Relaxed structures: HfSc3Ta4Ga4

A uniaxial stress strained HfSc3Ta4Ga4 along [100]. Positive strain is tensile. Indices refer to the conventional cell of the ordered crystal (I4mm). On the tetragonal axes of the simpler crystal in which Hf and Sc aren't told apart, [100] is of the type <110>. The atoms and the rest of the lattice relaxed, so that the only stress is the imposed one.

HfSc3Ta4Ga4 (I4mm), relaxed in r2SCAN+D3(BJ)-ATM:
{"group": "I4mm", "cell": {"a": 5.536, "c": 14.86}, "sites": [["Ga", "2a", 0, 0, 0.1147], ["Ga", "2a", 0, 0, 0.6159], ["Ga", "4b", 0, 0.5, 0.3854], ["Hf", "2a", 0, 0, 0.9177], ["Sc", "2a", 0, 0, 0.4222], ["Sc", "4b", 0, 0.5, 0.0782], ["Ta", "8c", 0.2498, 0.2498, 0.7505]]}

HfSc3Ta4Ga4 (I4mm), relaxed in HSE06:
{"group": "I4mm", "cell": {"a": 5.572, "c": 14.93}, "sites": [["Ga", "2a", 0, 0, 0.1156], ["Ga", "2a", 0, 0, 0.6166], ["Ga", "4b", 0, 0.5, 0.3845], ["Hf", "2a", 0, 0, 0.9166], ["Sc", "2a", 0, 0, 0.4216], ["Sc", "4b", 0, 0.5, 0.0792], ["Ta", "8c", 0.2498, 0.2498, 0.7505]]}

HfSc3Ta4Ga4 (I4mm), -1.5% uniaxial strain along [100], relaxed in r2SCAN:
{"group": "Imm2", "cell": {"a": 5.472, "b": 5.562, "c": 14.964}, "sites": [["Ga", "2a", 0, 0, 0.115], ["Ga", "2a", 0, 0, 0.6162], ["Ga", "2b", 0, 0.5, 0.3851], ["Ga", "2b", 0, 0.5, 0.8852], ["Hf", "2a", 0, 0, 0.9179], ["Sc", "2a", 0, 0, 0.4225], ["Sc", "2b", 0, 0.5, 0.078], ["Sc", "2b", 0, 0.5, 0.5779], ["Ta", "8e", 0.2498, 0.2499, 0.7505]]}

HfSc3Ta4Ga4 (I4mm), -1.5% uniaxial strain along [100], relaxed in PBEsol:
{"group": "Imm2", "cell": {"a": 5.425, "b": 5.513, "c": 14.861}, "sites": [["Ga", "2a", 0, 0, 0.1146], ["Ga", "2a", 0, 0, 0.6158], ["Ga", "2b", 0, 0.5, 0.3855], ["Ga", "2b", 0, 0.5, 0.8856], ["Hf", "2a", 0, 0, 0.9193], ["Sc", "2a", 0, 0, 0.4234], ["Sc", "2b", 0, 0.5, 0.0767], ["Sc", "2b", 0, 0.5, 0.5766], ["Ta", "8e", 0.2498, 0.2499, 0.7506]]}

HfSc3Ta4Ga4 (I4mm), -1.5% uniaxial strain along [100], relaxed in r2SCAN+D3(BJ)-ATM:
{"group": "Imm2", "cell": {"a": 5.453, "b": 5.543, "c": 14.909}, "sites": [["Ga", "2a", 0, 0, 0.1147], ["Ga", "2a", 0, 0, 0.6159], ["Ga", "2b", 0, 0.5, 0.3854], ["Ga", "2b", 0, 0.5, 0.8855], ["Hf", "2a", 0, 0, 0.9184], ["Sc", "2a", 0, 0, 0.4227], ["Sc", "2b", 0, 0.5, 0.0777], ["Sc", "2b", 0, 0.5, 0.5776], ["Ta", "8e", 0.2498, 0.2499, 0.7505]]}

HfSc3Ta4Ga4 (I4mm), -1.5% uniaxial strain along [100], relaxed in HSE06:
{"group": "Imm2", "cell": {"a": 5.488, "b": 5.576, "c": 14.977}, "sites": [["Ga", "2a", 0, 0, 0.1156], ["Ga", "2a", 0, 0, 0.6166], ["Ga", "2b", 0, 0.5, 0.3845], ["Ga", "2b", 0, 0.5, 0.8846], ["Hf", "2a", 0, 0, 0.9173], ["Sc", "2a", 0, 0, 0.422], ["Sc", "2b", 0, 0.5, 0.0788], ["Sc", "2b", 0, 0.5, 0.5787], ["Ta", "8e", 0.2498, 0.2499, 0.7505]]}

HfSc3Ta4Ga4 (I4mm), -3% uniaxial strain along [100], relaxed in r2SCAN:
{"group": "Imm2", "cell": {"a": 5.388, "b": 5.568, "c": 15.017}, "sites": [["Ga", "2a", 0, 0, 0.1163], ["Ga", "2a", 0, 0, 0.615], ["Ga", "2b", 0, 0.5, 0.3853], ["Ga", "2b", 0, 0.5, 0.885], ["Hf", "2a", 0, 0, 0.4187], ["Sc", "2a", 0, 0, 0.9232], ["Sc", "2b", 0, 0.5, 0.0772], ["Sc", "2b", 0, 0.5, 0.5773], ["Ta", "8e", 0.2498, 0.25, 0.2505]]}

HfSc3Ta4Ga4 (I4mm), -3% uniaxial strain along [100], relaxed in PBEsol:
{"group": "Imm2", "cell": {"a": 5.342, "b": 5.519, "c": 14.921}, "sites": [["Ga", "2a", 0, 0, 0.1147], ["Ga", "2a", 0, 0, 0.6159], ["Ga", "2b", 0, 0.5, 0.3853], ["Ga", "2b", 0, 0.5, 0.8856], ["Hf", "2a", 0, 0, 0.9203], ["Sc", "2a", 0, 0, 0.4243], ["Sc", "2b", 0, 0.5, 0.0759], ["Sc", "2b", 0, 0.5, 0.5757], ["Ta", "8e", 0.2498, 0.25, 0.7506]]}

HfSc3Ta4Ga4 (I4mm), -3% uniaxial strain along [100], relaxed in r2SCAN+D3(BJ)-ATM:
{"group": "Imm2", "cell": {"a": 5.37, "b": 5.55, "c": 14.961}, "sites": [["Ga", "2a", 0, 0, 0.116], ["Ga", "2a", 0, 0, 0.6147], ["Ga", "2b", 0, 0.5, 0.3856], ["Ga", "2b", 0, 0.5, 0.8853], ["Hf", "2a", 0, 0, 0.4191], ["Sc", "2a", 0, 0, 0.9234], ["Sc", "2b", 0, 0.5, 0.0769], ["Sc", "2b", 0, 0.5, 0.577], ["Ta", "8e", 0.2498, 0.25, 0.2505]]}

HfSc3Ta4Ga4 (I4mm), -3% uniaxial strain along [100], relaxed in HSE06:
{"group": "Imm2", "cell": {"a": 5.405, "b": 5.581, "c": 15.026}, "sites": [["Ga", "2a", 0, 0, 0.1156], ["Ga", "2a", 0, 0, 0.6167], ["Ga", "2b", 0, 0.5, 0.3844], ["Ga", "2b", 0, 0.5, 0.8847], ["Hf", "2a", 0, 0, 0.9179], ["Sc", "2a", 0, 0, 0.4226], ["Sc", "2b", 0, 0.5, 0.0782], ["Sc", "2b", 0, 0.5, 0.578], ["Ta", "8e", 0.2498, 0.25, 0.7505]]}

HfSc3Ta4Ga4 (I4mm), -4.5% uniaxial strain along [100], relaxed in r2SCAN:
{"group": "Imm2", "cell": {"a": 5.305, "b": 5.573, "c": 15.072}, "sites": [["Ga", "2a", 0, 0, 0.1165], ["Ga", "2a", 0, 0, 0.6151], ["Ga", "2b", 0, 0.5, 0.3853], ["Ga", "2b", 0, 0.5, 0.8848], ["Hf", "2a", 0, 0, 0.4197], ["Sc", "2a", 0, 0, 0.924], ["Sc", "2b", 0, 0.5, 0.0762], ["Sc", "2b", 0, 0.5, 0.5764], ["Ta", "8e", 0.2498, 0.2501, 0.2505]]}

HfSc3Ta4Ga4 (I4mm), -4.5% uniaxial strain along [100], relaxed in PBEsol:
{"group": "Imm2", "cell": {"a": 5.259, "b": 5.524, "c": 14.988}, "sites": [["Ga", "2a", 0, 0, 0.1149], ["Ga", "2a", 0, 0, 0.6162], ["Ga", "2b", 0, 0.5, 0.3849], ["Ga", "2b", 0, 0.5, 0.8855], ["Hf", "2a", 0, 0, 0.9214], ["Sc", "2a", 0, 0, 0.4254], ["Sc", "2b", 0, 0.5, 0.0749], ["Sc", "2b", 0, 0.5, 0.5745], ["Ta", "8e", 0.2497, 0.2502, 0.7506]]}

HfSc3Ta4Ga4 (I4mm), -4.5% uniaxial strain along [100], relaxed in r2SCAN+D3(BJ)-ATM:
{"group": "Imm2", "cell": {"a": 5.287, "b": 5.554, "c": 15.019}, "sites": [["Ga", "2a", 0, 0, 0.1148], ["Ga", "2a", 0, 0, 0.6162], ["Ga", "2b", 0, 0.5, 0.385], ["Ga", "2b", 0, 0.5, 0.8856], ["Hf", "2a", 0, 0, 0.9201], ["Sc", "2a", 0, 0, 0.4244], ["Sc", "2b", 0, 0.5, 0.0762], ["Sc", "2b", 0, 0.5, 0.5759], ["Ta", "8e", 0.2498, 0.2502, 0.7505]]}

HfSc3Ta4Ga4 (I4mm), -4.5% uniaxial strain along [100], relaxed in HSE06:
{"group": "Imm2", "cell": {"a": 5.321, "b": 5.585, "c": 15.077}, "sites": [["Ga", "2a", 0, 0, 0.1157], ["Ga", "2a", 0, 0, 0.6168], ["Ga", "2b", 0, 0.5, 0.3842], ["Ga", "2b", 0, 0.5, 0.8847], ["Hf", "2a", 0, 0, 0.9188], ["Sc", "2a", 0, 0, 0.4233], ["Sc", "2b", 0, 0.5, 0.0774], ["Sc", "2b", 0, 0.5, 0.5772], ["Ta", "8e", 0.2498, 0.2501, 0.7504]]}

HfSc3Ta4Ga4 (I4mm), -4.5% uniaxial strain along [100], other dimensions held, relaxed in r2SCAN:
{"group": "Imm2", "cell": {"a": 5.305, "b": 5.555, "c": 14.915}, "sites": [["Ga", "2a", 0, 0, 0.1158], ["Ga", "2a", 0, 0, 0.6145], ["Ga", "2b", 0, 0.5, 0.3858], ["Ga", "2b", 0, 0.5, 0.8854], ["Hf", "2a", 0, 0, 0.4201], ["Sc", "2a", 0, 0, 0.9241], ["Sc", "2b", 0, 0.5, 0.0761], ["Sc", "2b", 0, 0.5, 0.5763], ["Ta", "8e", 0.2498, 0.2501, 0.2505]]}

HfSc3Ta4Ga4 (I4mm), -4.5% uniaxial strain along [100], other dimensions held, relaxed in PBEsol:
{"group": "Imm2", "cell": {"a": 5.259, "b": 5.507, "c": 14.806}, "sites": [["Ga", "2a", 0, 0, 0.1142], ["Ga", "2a", 0, 0, 0.6154], ["Ga", "2b", 0, 0.5, 0.3856], ["Ga", "2b", 0, 0.5, 0.8861], ["Hf", "2a", 0, 0, 0.9216], ["Sc", "2a", 0, 0, 0.4253], ["Sc", "2b", 0, 0.5, 0.0751], ["Sc", "2b", 0, 0.5, 0.5747], ["Ta", "8e", 0.2498, 0.2502, 0.7505]]}

HfSc3Ta4Ga4 (I4mm), -4.5% uniaxial strain along [100], other dimensions held, relaxed in r2SCAN+D3(BJ)-ATM:
{"group": "Imm2", "cell": {"a": 5.287, "b": 5.536, "c": 14.86}, "sites": [["Ga", "2a", 0, 0, 0.1142], ["Ga", "2a", 0, 0, 0.6155], ["Ga", "2b", 0, 0.5, 0.3856], ["Ga", "2b", 0, 0.5, 0.886], ["Hf", "2a", 0, 0, 0.9205], ["Sc", "2a", 0, 0, 0.4244], ["Sc", "2b", 0, 0.5, 0.0761], ["Sc", "2b", 0, 0.5, 0.5758], ["Ta", "8e", 0.2498, 0.2502, 0.7504]]}

HfSc3Ta4Ga4 (I4mm), -4.5% uniaxial strain along [100], other dimensions held, relaxed in HSE06:
{"group": "Imm2", "cell": {"a": 5.321, "b": 5.572, "c": 14.931}, "sites": [["Ga", "2a", 0, 0, 0.1151], ["Ga", "2a", 0, 0, 0.6162], ["Ga", "2b", 0, 0.5, 0.3848], ["Ga", "2b", 0, 0.5, 0.8852], ["Hf", "2a", 0, 0, 0.9192], ["Sc", "2a", 0, 0, 0.4235], ["Sc", "2b", 0, 0.5, 0.0773], ["Sc", "2b", 0, 0.5, 0.5771], ["Ta", "8e", 0.2498, 0.2501, 0.7504]]}
